Crystal record: CuPdAs (F-43m)

CuPdAs was derived from RuPdAs (F-43m) by replacing Ru by Cu.

Structure relaxed by r2SCAN in our DFT code. Also run on that structure: RPA@r2SCAN (VASP). Relaxed separately: the hybrid HSE06 (our DFT code) and PBEsol (our DFT code).

Computing times, on virtual CPUs of a shared Intel Xeon server
Method | k-points | One run
r2SCAN (our DFT code) | 12×12×12 | 2 min on 1 CPU
PBEsol (our DFT code) | 12×12×12 | 55 s on 1 CPU
r2SCAN+rVV10 (our DFT code) | 12×12×12 | 2.3 min on 1 CPU
HSE06 (our DFT code) | 10×10×10 | 2 min on 4 CPUs
RPA@r2SCAN (VASP) | n/a | not given
PBEsol+DMFT (w2dynamics) | 18×18×18 | not given
One run is the wall time to compute the 3-atom cell from scratch, at fixed geometry with those k-points, plus any analysis of its bands, orbitals and charges, which differs between methods. The RPA's time for a cell covers about twenty starts of its program, on the primitive cell and several k-meshes, which count as one run. DMFT's k-points and times are for primitive cells, which can have fewer atoms, and one run covers its bands and all the iterations of its loop.

The RPA's numerical error is about 5 meV per atom in a crystal with a clear gap and 15 in one without, or at times three times that, so it doesn't resolve smaller differences. The Fermi velocity is from interpolated bands, which at times puts it 10 to 20% too low. HSE06 tends to make a metal's bands too wide and its moments too large, so a GGA is often nearer to measurement. The density of states is a broadened average over interpolated bands, and can be 20% or more from the value at the Fermi level itself.

data_CuPdAs
_symmetry_space_group_name_H-M 'F-43m'
_symmetry_Int_Tables_number 216
_cell_length_a 5.785
_cell_length_b 5.785
_cell_length_c 5.785
_cell_angle_alpha 90
_cell_angle_beta 90
_cell_angle_gamma 90
loop_
_atom_site_label
_atom_site_fract_x
_atom_site_fract_y
_atom_site_fract_z
As1 0.25 0.25 0.25
Cu1 0 0 0
Pd1 0 0 0.5

Property | r2SCAN | HSE06 | PBEsol | RPA@r2SCAN
Formation energy (eV/atom) | −0.117 | −0.197 | −0.090 | −0.100
Volume per atom (Å³) | 16.13 | 16.20 | 15.78 | n/a
Bulk modulus (GPa) | n/a | 120 | 134 | n/a
Density of states at E_F (states/eV per atom) | 0.49 | 0.40 | 0.51 | n/a
Highest phonon at Γ (cm⁻¹) | 200 | 198 | 208 | n/a
Mean Fermi velocity (10⁵ m/s) | 8.1 | 9.9 | 7.7 | n/a

It has no band gap in r2SCAN, and the states at the Fermi level are mainly As p and Pd d. It has none in HSE06 either. Dynamical mean-field theory (PBEsol+DMFT in w2dynamics; U = 5.1 eV and J = 0.7 eV on Pd d; a static U of 2 eV on As p) describes the paramagnet at 600 K. Such results depend on U and J, and some true Mott insulators stay metals. The paramagnet is a Fermi liquid. It has a mass enhancement of 1.0 and no large unscreened d moment.

At 0 K, r2SCAN finds no imaginary vibration at the zone centre.